Tetragonal Ta3Nb4Ru7 from first principles

The starting structure is that of NbRu (Pm-3m), with 3/7 of the Nb replaced by Ta in one ordered arrangement.

PBE: plane-wave DFT (VASP), gave the structure
PET-OMat-S: machine-learned potential, relaxed for itself

Computing times, on virtual CPUs of a shared server
Method | k-points | One run
PBE (VASP) | 11×11×2 | 3.7 min on 8 CPUs
PET-OMat-S | n/a | under 1 s on 1 CPU
One run is the wall time to compute the 14-atom cell from scratch, at fixed geometry with those k-points, plus any analysis of its bands, orbitals and charges, which differs between methods.

The density of states is a broadened average over interpolated bands, and can be 20% or more from the value at the Fermi level itself.

data_Ta3Nb4Ru7
_symmetry_space_group_name_H-M 'P4mm'
_symmetry_Int_Tables_number 99
_cell_length_a 3.06
_cell_length_b 3.06
_cell_length_c 24.013
_cell_angle_alpha 90
_cell_angle_beta 90
_cell_angle_gamma 90
loop_
_atom_site_label
_atom_site_fract_x
_atom_site_fract_y
_atom_site_fract_z
Nb1 0 0 0.0003
Nb2 0 0 0.4282
Nb3 0 0 0.7144
Nb4 0 0 0.8573
Ru1 0.5 0.5 0.0782
Ru2 0.5 0.5 0.2143
Ru3 0.5 0.5 0.3501
Ru4 0.5 0.5 0.5052
Ru5 0.5 0.5 0.6382
Ru6 0.5 0.5 0.7901
Ru7 0.5 0.5 0.9237
Ta1 0 0 0.1432
Ta2 0 0 0.2853
Ta3 0 0 0.5714

At 0 K, PET-OMat-S finds no imaginary vibration in a supercell of 56 atoms.

Property | Method and value
Formation energy (eV/atom) | PBE gives −0.258, PET-OMat-S gives −0.240
Volume per atom (Å³) | PBE gives 16.06, PET-OMat-S gives 16.18
Bulk modulus (GPa) | PET-OMat-S gives 220
Density of states within 0.4 eV of E_F (states/eV per atom) | PBE gives 0.91

It has no band gap in PBE, and the states at the Fermi level are mainly Ru d and Nb d.